Relaxed structures: Sc2O3

In Sc2O3, one O atom in 24 was replaced by N, F or As. All runs used one cell of 40 atoms, in which the atoms and the lattice relaxed.

N substituting for O in Sc2O3 (R-3c), 1 in 24, spin-polarized, relaxed in PBE:
{"group": "C2", "cell": {"a": 11.45, "b": 10.769, "c": 7.782, "beta": 94.63}, "sites": [["N", "2b", 0, 0.4002, 0.5], ["O", "2a", 0, 0.1013, 0], ["O", "2a", 0, 0.6, 0], ["O", "2b", 0, 0.8993, 0.5], ["O", "4c", 0.0734, 0.3263, 0.1541], ["O", "4c", 0.0743, 0.8258, 0.149], ["O", "4c", 0.0752, 0.1724, 0.6509], ["O", "4c", 0.0757, 0.6765, 0.6508], ["O", "4c", 0.1736, 0.0732, 0.35], ["O", "4c", 0.1753, 0.425, 0.8513], ["O", "4c", 0.1756, 0.9244, 0.851], ["O", "4c", 0.1761, 0.5757, 0.3502], ["O", "4c", 0.2473, 0.8493, 0.4995], ["O", "4c", 0.2492, 0.1504, 0.9997], ["Sc", "4c", 0.1047, 0.7499, 0.3928], ["Sc", "4c", 0.1052, 0.2506, 0.8918], ["Sc", "4c", 0.1069, 0.7499, 0.896], ["Sc", "4c", 0.109, 0.2488, 0.3997], ["Sc", "4c", 0.143, 0.9979, 0.6064], ["Sc", "4c", 0.1432, 0.0003, 0.1036], ["Sc", "4c", 0.1435, 0.4996, 0.1064], ["Sc", "4c", 0.1483, 0.5036, 0.6071]]}

As substituting for O in Sc2O3 (R-3c), 1 in 24, spin-polarized, relaxed in PBE:
{"group": "C2", "cell": {"a": 11.782, "b": 10.913, "c": 7.717, "beta": 94.31}, "sites": [["As", "2b", 0, 0.4209, 0.5], ["O", "2a", 0, 0.1025, 0], ["O", "2a", 0, 0.5963, 0], ["O", "2b", 0, 0.8953, 0.5], ["O", "4c", 0.0726, 0.826, 0.1464], ["O", "4c", 0.0745, 0.3249, 0.1558], ["O", "4c", 0.0795, 0.1675, 0.6503], ["O", "4c", 0.0818, 0.6807, 0.6551], ["O", "4c", 0.1598, 0.0671, 0.3414], ["O", "4c", 0.1747, 0.9209, 0.8493], ["O", "4c", 0.1802, 0.425, 0.8611], ["O", "4c", 0.1854, 0.5805, 0.355], ["O", "4c", 0.2401, 0.8473, 0.4961], ["O", "4c", 0.2475, 0.1501, 0.0006], ["Sc", "4c", 0.1025, 0.7489, 0.3903], ["Sc", "4c", 0.1031, 0.2536, 0.8854], ["Sc", "4c", 0.1092, 0.7472, 0.9042], ["Sc", "4c", 0.1216, 0.2431, 0.407], ["Sc", "4c", 0.1375, 0.9992, 0.0882], ["Sc", "4c", 0.1383, 0.9927, 0.6073], ["Sc", "4c", 0.1434, 0.497, 0.1125], ["Sc", "4c", 0.1724, 0.5209, 0.6301]]}
